Relaxed structures: HfZrNbN3

Biaxial strain was applied to HfZrNbN3 in the (110) plane. Positive strain is tensile. The atoms and the rest of the lattice relaxed, so that the only stress is the imposed one.

HfZrNbN3 (I4mm), unstable to distortion according to a learned potential, relaxed in r2SCAN (VASP):
{"group": "I4mm", "cell": {"a": 3.179, "c": 13.634}, "sites": [["Hf", "2a", 0, 0, 0.6632], ["N", "2a", 0, 0, 0.1668], ["N", "2a", 0, 0, 0.5064], ["N", "2a", 0, 0, 0.8258], ["Nb", "2a", 0, 0, 0.9945], ["Zr", "2a", 0, 0, 0.3433]]}

HfZrNbN3 (I4mm), -2% biaxial strain in the (110) plane, relaxed in r2SCAN (VASP):
{"group": "Fmm2", "cell": {"a": 4.406, "b": 4.534, "c": 13.362}, "sites": [["Hf", "4a", 0, 0, 0.6636], ["N", "4a", 0, 0, 0.167], ["N", "4a", 0, 0, 0.5055], ["N", "4a", 0, 0, 0.8267], ["Nb", "4a", 0, 0, 0.9954], ["Zr", "4a", 0, 0, 0.3418]]}

HfZrNbN3 (I4mm), -2% biaxial strain in the (110) plane, relaxed in PBEsol (VASP):
{"group": "Fmm2", "cell": {"a": 4.385, "b": 4.507, "c": 13.197}, "sites": [["Hf", "4a", 0, 0, 0.664], ["N", "4a", 0, 0, 0.1667], ["N", "4a", 0, 0, 0.5032], ["N", "4a", 0, 0, 0.8296], ["Nb", "4a", 0, 0, 0.9975], ["Zr", "4a", 0, 0, 0.339]]}

HfZrNbN3 (I4mm), -1% biaxial strain in the (110) plane, relaxed in r2SCAN (VASP):
{"group": "Fmm2", "cell": {"a": 4.451, "b": 4.515, "c": 13.498}, "sites": [["Hf", "4a", 0, 0, 0.6634], ["N", "4a", 0, 0, 0.1669], ["N", "4a", 0, 0, 0.5059], ["N", "4a", 0, 0, 0.8262], ["Nb", "4a", 0, 0, 0.995], ["Zr", "4a", 0, 0, 0.3425]]}

HfZrNbN3 (I4mm), -1% biaxial strain in the (110) plane, relaxed in PBEsol (VASP):
{"group": "Fmm2", "cell": {"a": 4.43, "b": 4.49, "c": 13.331}, "sites": [["Hf", "4a", 0, 0, 0.6636], ["N", "4a", 0, 0, 0.1668], ["N", "4a", 0, 0, 0.5035], ["N", "4a", 0, 0, 0.8292], ["Nb", "4a", 0, 0, 0.9972], ["Zr", "4a", 0, 0, 0.3397]]}

HfZrNbN3 (I4mm), +1% biaxial strain in the (110) plane, relaxed in r2SCAN (VASP):
{"group": "Fmm2", "cell": {"a": 4.479, "b": 4.541, "c": 13.771}, "sites": [["Hf", "4a", 0, 0, 0.337], ["N", "4a", 0, 0, 0.1746], ["N", "4a", 0, 0, 0.4932], ["N", "4a", 0, 0, 0.8334], ["Nb", "4a", 0, 0, 0.0058], ["Zr", "4a", 0, 0, 0.6559]]}

HfZrNbN3 (I4mm), +1% biaxial strain in the (110) plane, relaxed in PBEsol (VASP):
{"group": "Fmm2", "cell": {"a": 4.458, "b": 4.519, "c": 13.601}, "sites": [["Hf", "4a", 0, 0, 0.3373], ["N", "4a", 0, 0, 0.1719], ["N", "4a", 0, 0, 0.4958], ["N", "4a", 0, 0, 0.8332], ["Nb", "4a", 0, 0, 0.0035], ["Zr", "4a", 0, 0, 0.6584]]}

HfZrNbN3 (I4mm), +2% biaxial strain in the (110) plane, relaxed in r2SCAN (VASP):
{"group": "Fmm2", "cell": {"a": 4.463, "b": 4.586, "c": 13.907}, "sites": [["Hf", "4a", 0, 0, 0.3373], ["N", "4a", 0, 0, 0.1749], ["N", "4a", 0, 0, 0.4928], ["N", "4a", 0, 0, 0.8336], ["Nb", "4a", 0, 0, 0.0062], ["Zr", "4a", 0, 0, 0.6551]]}

HfZrNbN3 (I4mm), +2% biaxial strain in the (110) plane, relaxed in PBEsol (VASP):
{"group": "Fmm2", "cell": {"a": 4.442, "b": 4.564, "c": 13.735}, "sites": [["Hf", "4a", 0, 0, 0.3378], ["N", "4a", 0, 0, 0.1723], ["N", "4a", 0, 0, 0.4955], ["N", "4a", 0, 0, 0.8333], ["Nb", "4a", 0, 0, 0.0037], ["Zr", "4a", 0, 0, 0.6575]]}

HfZrNbN3 (I4mm), +2% biaxial strain in the (110) plane, other dimensions held, relaxed in r2SCAN (VASP):
{"group": "Fmm2", "cell": {"a": 4.496, "b": 4.586, "c": 13.907}, "sites": [["Hf", "4a", 0, 0, 0.3373], ["N", "4a", 0, 0, 0.1748], ["N", "4a", 0, 0, 0.4929], ["N", "4a", 0, 0, 0.8337], ["Nb", "4a", 0, 0, 0.0061], ["Zr", "4a", 0, 0, 0.6553]]}

HfZrNbN3 (I4mm), +2% biaxial strain in the (110) plane, other dimensions held, relaxed in PBEsol (VASP):
{"group": "Fmm2", "cell": {"a": 4.474, "b": 4.564, "c": 13.735}, "sites": [["Hf", "4a", 0, 0, 0.3377], ["N", "4a", 0, 0, 0.1722], ["N", "4a", 0, 0, 0.4955], ["N", "4a", 0, 0, 0.8333], ["Nb", "4a", 0, 0, 0.0037], ["Zr", "4a", 0, 0, 0.6576]]}
